Crystal record: Re3WS4Se4 (P-6m2)

Re3WS4Se4 was built from WSSe (P-6m2; itself made from WSe2 by substitution) by replacing 75% of the W by Re in an ordered pattern. Its cell repeats the parent's along one axis only, so it is a superlattice, whose gap and energy can be far from those of a well-mixed alloy.

Method
We optimised the atoms and lattice with plane-wave PBE+D3(BJ) in VASP, keeping the symmetry.

Computing times, on virtual CPUs of a shared server
Method | k-points | One run
PBE+D3(BJ) (VASP) | 12×12×1 | 8.4 min on 2 CPUs
One run is the wall time to compute the 12-atom cell from scratch, at fixed geometry with those k-points, plus any analysis of its bands, orbitals and charges, which differs between methods.

A machine-learned potential finds that this structure, once disturbed, distorts and gains at least 39 meV per atom. The density of states is a broadened average over interpolated bands, and can be 20% or more from the value at the Fermi level itself. The formation energy's elemental references include the S8 molecule. The spins were started parallel, and another order may lie lower.

Properties
Property | PBE+D3(BJ)
Formation energy (eV/atom) | −0.373
Spin moment per atom (μB) | 0.02
Volume per atom (Å³) | 18.04
Density of states within 0.4 eV of E_F (states/eV per atom) | 0.58

It has no band gap in PBE+D3(BJ), and the states at the Fermi level are mainly Re d.

Structure
The crystal is hexagonal (P-6m2). Its primitive cell in POSCAR format:
Re3WS4Se4
1.0
3.1615 0 0
-1.5807 2.7379 0
0 0 25.0146
S Se Re W
4 4 3 1
Direct
0.3333 0.6667 0.0622
0.3333 0.6667 0.563
0.3333 0.6667 0.437
0.3333 0.6667 0.9378
0 0 0.3178
0 0 0.8229
0 0 0.1771
0 0 0.6822
0.3333 0.6667 0.2481
0.3333 0.6667 0.7519
0 0 0
0 0 0.5